Relaxed structures: GaAlB2N4

Hydrostatic pressure was applied to GaAlB2N4. The atoms and the lattice relaxed at each pressure.

GaAlB2N4 (P3m1), unstable to distortion according to a learned potential, relaxed in PBE+D3(BJ) (VASP):
{"group": "P3m1", "cell": {"a": 2.612, "c": 13.747}, "sites": [["Al", "1a", 0, 0, 0.3139], ["B", "1a", 0, 0, 0.6142], ["B", "1a", 0, 0, 0.8563], ["Ga", "1a", 0, 0, 0.1159], ["N", "1b", "1/3", "2/3", 0.4035], ["N", "1b", "1/3", "2/3", 0.8571], ["N", "1c", "2/3", "1/3", 0.2227], ["N", "1c", "2/3", "1/3", 0.6164]]}

GaAlB2N4 (P3m1), at 2 GPa, relaxed in PBE+D3(BJ) (VASP):
{"group": "P3m1", "cell": {"a": 2.604, "c": 13.268}, "sites": [["Al", "1a", 0, 0, 0.3151], ["B", "1a", 0, 0, 0.6166], ["B", "1a", 0, 0, 0.8547], ["Ga", "1a", 0, 0, 0.1104], ["N", "1b", "1/3", "2/3", 0.4077], ["N", "1b", "1/3", "2/3", 0.8556], ["N", "1c", "2/3", "1/3", 0.2207], ["N", "1c", "2/3", "1/3", 0.6192]]}

GaAlB2N4 (P3m1), at 4 GPa, relaxed in PBE+D3(BJ) (VASP):
{"group": "P3m1", "cell": {"a": 2.598, "c": 12.959}, "sites": [["Al", "1a", 0, 0, 0.316], ["B", "1a", 0, 0, 0.6182], ["B", "1a", 0, 0, 0.8534], ["Ga", "1a", 0, 0, 0.1068], ["N", "1b", "1/3", "2/3", 0.4106], ["N", "1b", "1/3", "2/3", 0.8545], ["N", "1c", "2/3", "1/3", 0.2196], ["N", "1c", "2/3", "1/3", 0.6211]]}

GaAlB2N4 (P3m1), at 8 GPa, relaxed in PBE+D3(BJ) (VASP):
{"group": "P3m1", "cell": {"a": 2.586, "c": 12.53}, "sites": [["Al", "1a", 0, 0, 0.3175], ["B", "1a", 0, 0, 0.6198], ["B", "1a", 0, 0, 0.8515], ["Ga", "1a", 0, 0, 0.1019], ["N", "1b", "1/3", "2/3", 0.415], ["N", "1b", "1/3", "2/3", 0.8529], ["N", "1c", "2/3", "1/3", 0.2181], ["N", "1c", "2/3", "1/3", 0.6233]]}
